Relaxed structures: Ti2VAu

In Ti2VAu, one Ti atom in 16 was replaced by Mn, Zr or W. All runs used one cell of 32 atoms, in which the atoms and the lattice relaxed.

Mn substituting for Ti in Ti2VAu (P42/mmc), 1 in 16, spin-polarized, relaxed in r2SCAN (doubtful: the cells may be in different spin or electronic states, so their differences needn't come from the stated change):
{"group": "Imm2", "cell": {"a": 9.959, "b": 10.014, "c": 10.046}, "sites": [["Au", "4c", 0.2479, 0, 0.75], ["Au", "4c", 0.2495, 0.5, 0.7483], ["Au", "4d", 0, 0.2492, 0.5003], ["Au", "4d", 0, 0.2509, 0.9999], ["Mn", "2a", 0, 0, 0.879], ["Ti", "2a", 0, 0, 0.122], ["Ti", "2a", 0, 0, 0.3738], ["Ti", "2a", 0, 0, 0.6312], ["Ti", "2b", 0, 0.5, 0.1278], ["Ti", "2b", 0, 0.5, 0.374], ["Ti", "2b", 0, 0.5, 0.625], ["Ti", "2b", 0, 0.5, 0.8722], ["Ti", "8e", 0.2488, 0.1263, 0.4989], ["Ti", "8e", 0.2489, 0.1265, 0.9983], ["V", "8e", 0.1219, 0.2499, 0.7515], ["V", "8e", 0.1276, 0.2493, 0.2507]]}

Mn substituting for Ti in Ti2VAu (P42/mmc), 1 in 16, spin-polarized, relaxed in PBEsol:
{"group": "Imm2", "cell": {"a": 9.865, "b": 9.902, "c": 9.894}, "sites": [["Au", "4c", 0.2493, 0, 0.7503], ["Au", "4c", 0.2495, 0, 0.248], ["Au", "4d", 0, 0.2492, 0.5017], ["Au", "4d", 0, 0.2504, 0.9992], ["Mn", "2a", 0, 0, 0.8776], ["Ti", "2a", 0, 0, 0.1144], ["Ti", "2a", 0, 0, 0.3724], ["Ti", "2a", 0, 0, 0.6387], ["Ti", "2b", 0, 0.5, 0.1271], ["Ti", "2b", 0, 0.5, 0.3749], ["Ti", "2b", 0, 0.5, 0.6262], ["Ti", "2b", 0, 0.5, 0.8719], ["Ti", "8e", 0.248, 0.1266, 0.998], ["Ti", "8e", 0.2487, 0.1266, 0.499], ["V", "8e", 0.1249, 0.2481, 0.7512], ["V", "8e", 0.1256, 0.2484, 0.2513]]}

Zr substituting for Ti in Ti2VAu (P42/mmc), 1 in 16, relaxed in r2SCAN:
{"group": "Imm2", "cell": {"a": 10.007, "b": 10.048, "c": 10.049}, "sites": [["Au", "4c", 0.2468, 0.5, 0.2484], ["Au", "4c", 0.25, 0, 0.2509], ["Au", "4d", 0, 0.2499, 0.4992], ["Au", "4d", 0, 0.2529, 0.0019], ["Ti", "2a", 0, 0, 0.1327], ["Ti", "2a", 0, 0, 0.3727], ["Ti", "2a", 0, 0, 0.6199], ["Ti", "2b", 0, 0.5, 0.1267], ["Ti", "2b", 0, 0.5, 0.3729], ["Ti", "2b", 0, 0.5, 0.6268], ["Ti", "2b", 0, 0.5, 0.8736], ["Ti", "8e", 0.2477, 0.3726, 0.5016], ["Ti", "8e", 0.2499, 0.3733, 0.0002], ["V", "8e", 0.1248, 0.2501, 0.2499], ["V", "8e", 0.1258, 0.2526, 0.7488], ["Zr", "2a", 0, 0, 0.8722]]}

Zr substituting for Ti in Ti2VAu (P42/mmc), 1 in 16, relaxed in PBEsol:
{"group": "Imm2", "cell": {"a": 9.94, "b": 9.965, "c": 9.968}, "sites": [["Au", "4c", 0.2469, 0.5, 0.2484], ["Au", "4c", 0.2499, 0, 0.2509], ["Au", "4d", 0, 0.2499, 0.4993], ["Au", "4d", 0, 0.2528, 0.0018], ["Ti", "2a", 0, 0, 0.1327], ["Ti", "2a", 0, 0, 0.3728], ["Ti", "2a", 0, 0, 0.6199], ["Ti", "2b", 0, 0.5, 0.1267], ["Ti", "2b", 0, 0.5, 0.373], ["Ti", "2b", 0, 0.5, 0.6268], ["Ti", "2b", 0, 0.5, 0.8735], ["Ti", "8e", 0.2477, 0.3726, 0.5015], ["Ti", "8e", 0.2499, 0.3733, 0.0001], ["V", "8e", 0.1249, 0.2501, 0.2499], ["V", "8e", 0.1258, 0.2525, 0.7489], ["Zr", "2a", 0, 0, 0.8723]]}

W substituting for Ti in Ti2VAu (P42/mmc), 1 in 16, relaxed in r2SCAN:
{"group": "Imm2", "cell": {"a": 9.955, "b": 9.997, "c": 10.021}, "sites": [["Au", "4c", 0.2476, 0.5, 0.2471], ["Au", "4c", 0.2496, 0.5, 0.7484], ["Au", "4d", 0, 0.25, 0.5019], ["Au", "4d", 0, 0.2528, 0.0024], ["Ti", "2a", 0, 0, 0.1228], ["Ti", "2a", 0, 0, 0.3725], ["Ti", "2a", 0, 0, 0.628], ["Ti", "2b", 0, 0.5, 0.1267], ["Ti", "2b", 0, 0.5, 0.3745], ["Ti", "2b", 0, 0.5, 0.6266], ["Ti", "2b", 0, 0.5, 0.8722], ["Ti", "8e", 0.2483, 0.1262, 0.9978], ["Ti", "8e", 0.2497, 0.1264, 0.499], ["V", "8e", 0.1246, 0.2464, 0.7525], ["V", "8e", 0.1253, 0.2489, 0.2515], ["W", "2a", 0, 0, 0.8742]]}

W substituting for Ti in Ti2VAu (P42/mmc), 1 in 16, relaxed in PBEsol:
{"group": "Imm2", "cell": {"a": 9.893, "b": 9.916, "c": 9.944}, "sites": [["Au", "4c", 0.2478, 0.5, 0.2473], ["Au", "4c", 0.2495, 0.5, 0.7486], ["Au", "4d", 0, 0.2502, 0.5016], ["Au", "4d", 0, 0.2526, 0.0024], ["Ti", "2a", 0, 0, 0.1237], ["Ti", "2a", 0, 0, 0.3724], ["Ti", "2a", 0, 0, 0.6273], ["Ti", "2b", 0, 0.5, 0.1268], ["Ti", "2b", 0, 0.5, 0.3742], ["Ti", "2b", 0, 0.5, 0.6266], ["Ti", "2b", 0, 0.5, 0.8724], ["Ti", "8e", 0.2482, 0.1262, 0.998], ["Ti", "8e", 0.2496, 0.1265, 0.499], ["V", "8e", 0.1245, 0.2467, 0.7523], ["V", "8e", 0.1252, 0.249, 0.2514], ["W", "2a", 0, 0, 0.8741]]}
